Tetragonal CaRh2AsP from first principles

This crystal was modelled from BaRh2AsP (I4mm; itself made from BaRh2As2 by substitution) by replacing Ba by Ca.

We optimised the atoms and lattice with plane-wave PBEsol in VASP, keeping the symmetry. For comparison we relaxed it with the machine-learned potential SevenNet-l3i5.

Computing times, on virtual CPUs of a shared server
Method | k-points | One run
PBEsol (VASP) | 10×10×10 | 50 s on 2 CPUs
r2SCAN (VASP) | 10×10×10 | 4.3 min on 1 CPU
SevenNet-l3i5 | n/a | under 1 s on 1 CPU
One run is the wall time to compute the 5-atom cell from scratch, at fixed geometry with those k-points, plus any analysis of its bands, orbitals and charges, which differs between methods.

The cell's proportions changed by 29% as it relaxed. The density of states is a broadened average over interpolated bands, and can be 20% or more from the value at the Fermi level itself. The formation energy's elemental references include orthorhombic P.

data_CaRh2AsP
_symmetry_space_group_name_H-M 'I4mm'
_symmetry_Int_Tables_number 107
_cell_length_a 4.042
_cell_length_b 4.042
_cell_length_c 10.053
_cell_angle_alpha 90
_cell_angle_beta 90
_cell_angle_gamma 90
loop_
_atom_site_label
_atom_site_fract_x
_atom_site_fract_y
_atom_site_fract_z
P1 0 0 0.6261
As1 0 0 0.3865
Rh1 0 0.5 0.2427
Ca1 0 0 0.0021

Property | PBEsol | SevenNet-l3i5
Formation energy (eV/atom) | −0.906 | −0.892
Volume per atom (Å³) | 16.43 | 17.19
Bulk modulus (GPa) | n/a | 111
Density of states at E_F (states/eV per atom) | 0.64 | n/a

It has no band gap in PBEsol, and the states at the Fermi level are mainly Rh d.

At 0 K, SevenNet-l3i5 finds no imaginary vibration in a supercell of 40 atoms.